Relaxed structures: Sn3GeTe3Se

Biaxial strain was applied to Sn3GeTe3Se in the (0001) plane. Positive strain is tensile. Indices refer to the conventional cell of the ordered crystal (R3m). On the cubic axes of the simpler crystal in which Ge and Sn, and Se and Te, aren't told apart, (0001) is of the type {111}. The atoms and the rest of the lattice relaxed, so that the only stress is the imposed one.

Sn3GeTe3Se (R3m), relaxed in PBEsol (Quantum ESPRESSO):
{"group": "R3m", "cell": {"a": 8.655, "c": 10.847}, "sites": [["Ge", "3a", 0, 0, 0.014], ["Se", "3a", 0, 0, 0.4731], ["Sn", "9b", 0.0151, 0.5075, 0.9964], ["Te", "9b", 0.1694, 0.3388, 0.8132]]}

Sn3GeTe3Se (R3m), -1% biaxial strain in the (0001) plane, relaxed in PBEsol (Quantum ESPRESSO):
{"group": "R3m", "cell": {"a": 8.569, "c": 10.986}, "sites": [["Ge", "3a", 0, 0, 0.0158], ["Se", "3a", 0, 0, 0.4705], ["Sn", "9b", 0.013, 0.5065, 0.9959], ["Te", "9b", 0.1686, 0.3371, 0.8141]]}

Sn3GeTe3Se (R3m), -2% biaxial strain in the (0001) plane, relaxed in PBEsol (Quantum ESPRESSO):
{"group": "R3m", "cell": {"a": 8.482, "c": 11.139}, "sites": [["Ge", "3a", 0, 0, 0.0184], ["Se", "3a", 0, 0, 0.467], ["Sn", "9b", 0.0112, 0.5056, 0.9951], ["Te", "9b", 0.1675, 0.3351, 0.8151]]}

Sn3GeTe3Se (R3m), -3% biaxial strain in the (0001) plane, relaxed in PBEsol (Quantum ESPRESSO):
{"group": "R3m", "cell": {"a": 8.396, "c": 11.324}, "sites": [["Ge", "3a", 0, 0, 0.0228], ["Se", "3a", 0, 0, 0.4613], ["Sn", "9b", 0.0086, 0.5043, 0.994], ["Te", "9b", 0.0003, 0.5002, 0.4833]]}

Sn3GeTe3Se (R3m), -3% biaxial strain in the (0001) plane, other dimensions held, relaxed in PBEsol (Quantum ESPRESSO):
{"group": "R3m", "cell": {"a": 8.396, "c": 10.843}, "sites": [["Ge", "3a", 0, 0, 0.0125], ["Se", "3a", 0, 0, 0.4744], ["Sn", "9b", 0.0085, 0.5042, 0.9931], ["Te", "9b", 0.1668, 0.3337, 0.8166]]}
